Relaxed structures: Hg4TeSe3

In Hg4TeSe3, every Hg atom was replaced by Mg, Zn or Cd. Each began in the structure of Hg4TeSe3, and the atoms and the lattice relaxed within its symmetry.

Hg4TeSe3 (P-43m), relaxed in PBEsol+D3 (SIESTA):
{"group": "P-43m", "cell": {"a": 6.179}, "sites": [["Hg", "4e", 0.2413, 0.2413, 0.7587], ["Se", "3d", 0, 0, 0.5], ["Te", "1b", 0.5, 0.5, 0.5]]}

Mg4TeSe3 (P-43m), relaxed in PBEsol (VASP):
{"group": "P-43m", "cell": {"a": 6.062}, "sites": [["Mg", "4e", 0.2394, 0.2394, 0.7606], ["Se", "3d", 0, 0, 0.5], ["Te", "1b", 0.5, 0.5, 0.5]]}

Mg4TeSe3 (P-43m), relaxed in PBEsol+D3 (SIESTA):
{"group": "P-43m", "cell": {"a": 6.043}, "sites": [["Mg", "4e", 0.2398, 0.2398, 0.7602], ["Se", "3d", 0, 0, 0.5], ["Te", "1b", 0.5, 0.5, 0.5]]}

Zn4TeSe3 (P-43m), relaxed in PBEsol+D3 (SIESTA):
{"group": "P-43m", "cell": {"a": 5.737}, "sites": [["Se", "3d", 0, 0, 0.5], ["Te", "1b", 0.5, 0.5, 0.5], ["Zn", "4e", 0.2404, 0.2404, 0.7596]]}

Cd4TeSe3 (P-43m), relaxed in PBEsol+D3 (SIESTA):
{"group": "P-43m", "cell": {"a": 6.141}, "sites": [["Cd", "4e", 0.2412, 0.2412, 0.7588], ["Se", "3d", 0, 0, 0.5], ["Te", "1b", 0.5, 0.5, 0.5]]}

Cd4TeSe3 (P-43m), held on the lattice of Hg4TeSe3, relaxed in PBEsol (VASP):
{"group": "P-43m", "cell": {"a": 6.24}, "sites": [["Cd", "4e", 0.2416, 0.2416, 0.7584], ["Se", "3d", 0, 0, 0.5], ["Te", "1b", 0.5, 0.5, 0.5]]}

Cd4TeSe3 (P-43m), held on the lattice of Hg4TeSe3, relaxed in PBE (GPAW):
{"group": "P-43m", "cell": {"a": 6.368}, "sites": [["Cd", "4e", 0.2421, 0.2421, 0.7579], ["Se", "3d", 0, 0, 0.5], ["Te", "1b", 0.5, 0.5, 0.5]]}

Cd4TeSe3 (P-43m), held on the lattice of Hg4TeSe3, relaxed in PBEsol+D3 (SIESTA):
{"group": "P-43m", "cell": {"a": 6.179}, "sites": [["Cd", "4e", 0.2413, 0.2413, 0.7587], ["Se", "3d", 0, 0, 0.5], ["Te", "1b", 0.5, 0.5, 0.5]]}
